Orthorhombic AgTlCrO3 from first principles

The starting structure is that of Tl2SnO3 (Pnma), with Sn replaced by Cr, and the Tl on one of its sites replaced by Ag.

Method
VASP relaxed the atoms and the lattice in PBE+U, with PBE PAW potentials (O, Cr_pv, Ag, Tl_d), a 520 eV cutoff, Gaussian smearing of 0.05 eV, U = 3.7 eV on Cr d and 2×7×2 k-points along the computed cell's own vectors. r2SCAN was run once at that geometry, with no U, from the same starting spins. Its potential for Cr has the 3p shell in the core. The spins are collinear and spin–orbit coupling is left out, so no moment has an orbital part. An atom's moment is the part within a sphere round it, so the atoms' moments needn't add up to the cell's. In a test, such moments on V to Ni lay typically 0.2 to 0.4 μB from measured ordered moments. In a test, a search of spin orders like the one below ended with antiparallel spins for three in four known antiferromagnets, and with parallel ones for seven in eight ferromagnets.

Computing times, on virtual CPUs of a shared server
Method | k-points | Work | Runs | Total CPU time
PBE+U (VASP) | 2×7×2 | 1 cell of 24 atoms, relaxed | 6 | 4.4 h
r2SCAN (VASP) | 2×7×2 | 1 cell of 24 atoms, fixed geometry | 1 | 81 min
A total includes any relaxation, mostly from another method's geometry, and further runs for band edges, spin states, other properties or references, whose cells and meshes can differ.

The atoms moved far, or the cell changed much in shape, as it relaxed. So its bonds may not be those of the starting structure. In a metal, r2SCAN tends to overstate moments. The PBE+U formation energy is against the pure elements, each relaxed by the same method but with no U on Cr. It includes the fitted corrections of Wang et al. (2021) that the Materials Project uses: −0.687 eV for each O and −1.999 eV for each Cr. In a test on known compounds, such values lay typically 0.05 eV per atom from measured enthalpies, and over 0.18 in one case of ten. It doesn't show whether the crystal is stable against other compounds.

Results
Property | Method and value
Net spin moment of the 24-atom cell | PBE+U gives 10.84 μB, r2SCAN gives 10.00 μB
Formation energy | PBE+U gives −1.288 eV/atom
Volume | PBE+U gives 14.26 Å³ per atom

In PBE+U the state given has parallel spins, and no gap or one of under 0.1 eV. Its spins started with sizes of 4 μB on Cr. The crystal was first relaxed from a start with parallel spins, and two other patterns of signs were then tried at that geometry. The first state is the one given. The nearest other had antiparallel spins that cancel, and lay 15 meV per atom of Cr above it. An order that wasn't tried may lie lower. The relaxation kept the symmetry of the atoms and their starting spins. Any distortions of under 0.02 Å were then averaged out. r2SCAN reached another spin state than PBE+U did.

Structure
The crystal is orthorhombic (Pnma). Its 24-atom cell in fractional coordinates:
a, b, c = 11.233, 3.124, 9.755 Å; α, β, γ = 90°, 90°, 90°
O 0.4073 0.75 0.977
O 0.5927 0.25 0.023
O 0.9073 0.75 0.523
O 0.0927 0.25 0.477
O 0.0426 0.75 0.7389
O 0.9574 0.25 0.2611
O 0.5426 0.75 0.7611
O 0.4574 0.25 0.2389
O 0.326 0.25 0.7529
O 0.674 0.75 0.2471
O 0.826 0.25 0.7471
O 0.174 0.75 0.2529
Cr 0.4767 0.25 0.8685
Cr 0.5233 0.75 0.1315
Cr 0.9767 0.25 0.6315
Cr 0.0233 0.75 0.3685
Ag 0.4085 0.75 0.5785
Ag 0.5915 0.25 0.4215
Ag 0.9085 0.75 0.9215
Ag 0.0915 0.25 0.0785
Tl 0.2137 0.75 0.8659
Tl 0.7863 0.25 0.1341
Tl 0.7137 0.75 0.6341
Tl 0.2863 0.25 0.3659

Spin moments in μB, in the same order of atoms:
PBE+U: −0.12 −0.12 −0.12 −0.12 −0.07 −0.07 −0.07 −0.07 −0.04 −0.04 −0.04 −0.04 2.89 2.89 2.89 2.89 0.00 0.00 0.00 0.00 0.00 0.00 0.00 0.00
r2SCAN: −0.11 −0.11 −0.11 −0.11 −0.06 −0.06 −0.06 −0.06 −0.06 −0.06 −0.06 −0.06 2.70 2.70 2.70 2.70 −0.01 −0.01 −0.01 −0.01 −0.01 −0.01 −0.01 −0.01